Computed properties of Sc4Au2ZnAl (R-3m)

Sc4Au2ZnAl was built from Sc4Cu2ZnAl (R-3m) by replacing Cu by Au.

How was it computed?
Our DFT code relaxed the cell in r2SCAN, with our DFT code's soft PAW datasets, plane waves to 500 eV, Gaussian smearing of 0.1 eV. A copy was also relaxed with the hybrid HSE06 (our DFT code), PBEsol (our DFT code) and the machine-learned potential MACE-MPA-0.

Computing times, on virtual CPUs of a shared AMD EPYC server
Method | k-points | One run
r2SCAN (our DFT code) | 9×9×9 | 74 s on 1 CPU
r2SCAN (VASP) | 9×9×9 | not given
PBEsol (our DFT code) | 9×9×9 | 53 s on 1 CPU
r2SCAN+SOC (our DFT code) | 9×9×9 | 95 s on 2 CPUs
TASK (VASP) | 9×9×9 | not given
HISS (our DFT code) | 9×9×9 | 40 s on 16 CPUs
HSE06 (our DFT code) | 9×9×9 | 42 s on 16 CPUs
MACE-MPA-0 | n/a | under 1 s on 1 CPU
One run is the wall time to compute the 8-atom cell from scratch, at fixed geometry with those k-points, plus any analysis of its bands, orbitals and charges, which differs between methods.

A machine-learned potential finds that this structure, once disturbed, distorts and gains at least 14 meV per atom. HSE06 tends to make a metal's bands too wide and its moments too large, so a GGA is often nearer to measurement. The density of states is a broadened average over interpolated bands, and can be 20% or more from the value at the Fermi level itself. The k-mesh alone can make changes of about 3% in the density of states, so its trend here is hardly resolved.

What does the calculation predict?
Method | Formation energy (eV/atom) | Volume per atom (Å³) | Bulk modulus (GPa) | Density of states within 0.4 eV of E_F (states/eV per atom)
r2SCAN | −0.649 | 19.23 | n/a | 0.74
HSE06 | −0.644 | 19.40 | n/a | 0.49
PBEsol | −0.611 | 18.77 | n/a | 0.90
MACE-MPA-0 | −0.589 | 19.52 | 79 | n/a

It has no band gap in r2SCAN, and the states at the Fermi level are mainly Sc d. It has none in HISS or HSE06 either.

What is known of its stability?
At 0 K, MACE-MPA-0 finds it unstable, with imaginary vibration in a supercell of 64 atoms (down to 26i cm⁻¹).

Where are the atoms?
data_Sc4Au2ZnAl
_symmetry_space_group_name_H-M 'R-3m'
_symmetry_Int_Tables_number 166
_cell_length_a 4.774
_cell_length_b 4.774
_cell_length_c 23.383
_cell_angle_alpha 90
_cell_angle_beta 90
_cell_angle_gamma 120
loop_
_atom_site_label
_atom_site_fract_x
_atom_site_fract_y
_atom_site_fract_z
Al1 0 0 0.5
Sc1 0 0 0.1221
Sc2 0 0 0.3727
Au1 0 0 0.245
Zn1 0 0 0